Relaxed structures: ZrLi

Films of ZrLi with (100) faces were cut to different thicknesses. Each has the bulk's composition, and bare surfaces. The in-plane lattice was held at the bulk's, and all atoms relaxed.

ZrLi (P4/nmm), relaxed in PBEsol (Quantum ESPRESSO):
{"group": "P4/nmm", "origin": 2, "cell": {"a": 3.017, "c": 9.19}, "sites": [["Li", "2c", 0.25, 0.25, 0.3854], ["Zr", "2c", 0.25, 0.25, 0.8803]]}

The (100) surface of ZrLi (P4/nmm), 4.5 Å film, relaxed in PBEsol (Quantum ESPRESSO):
6
Lattice="3.0168 0 0 0 9.1904 0 0 0 16.0068" pbc="T T F"
Li 0 3.42 6.474
Zr 0 8.187 6.564
Zr 1.508 1.014 8.003
Li 1.508 5.781 8.003
Zr 0 8.187 9.443
Li 0 3.42 9.533

The (100) surface of ZrLi (P4/nmm), 6.0 Å film, relaxed in PBEsol (Quantum ESPRESSO):
8
Lattice="3.0168 0 0 0 9.1904 0 0 0 17.5102" pbc="T T F"
Li 0 2.563 5.856
Zr 0 8.686 6.48
Li 1.508 5.532 7.581
Zr 1.508 1.267 8.175
Zr 0 7.923 9.335
Li 0 3.659 9.93
Zr 1.508 0.504 11.03
Li 1.508 6.628 11.654

The (100) surface of ZrLi (P4/nmm), 7.5 Å film, relaxed in PBEsol (Quantum ESPRESSO):
10
Lattice="3.0168 0 0 0 9.1904 0 0 0 19.0136" pbc="T T F"
Li 0 2.378 5.621
Zr 0 8.62 6.64
Li 1.508 5.769 7.545
Zr 1.508 1.395 8.088
Li 0 3.914 9.507
Zr 0 8.155 9.507
Zr 1.508 1.395 10.926
Li 1.508 5.769 11.469
Zr 0 8.62 12.374
Li 0 2.378 13.393

The (100) surface of ZrLi (P4/nmm), 9.0 Å film, relaxed in PBEsol (Quantum ESPRESSO):
12
Lattice="3.0168 0 0 0 9.1904 0 0 0 20.517" pbc="T T F"
Li 0 2.486 5.826
Zr 0 8.573 6.612
Li 1.508 5.742 7.532
Zr 1.508 1.27 8.17
Li 0 3.711 9.382
Zr 0 8.069 9.464
Zr 1.508 1.122 11.053
Li 1.508 5.479 11.135
Zr 0 7.921 12.347
Li 0 3.449 12.985
Zr 1.508 0.618 13.905
Li 1.508 6.704 14.691
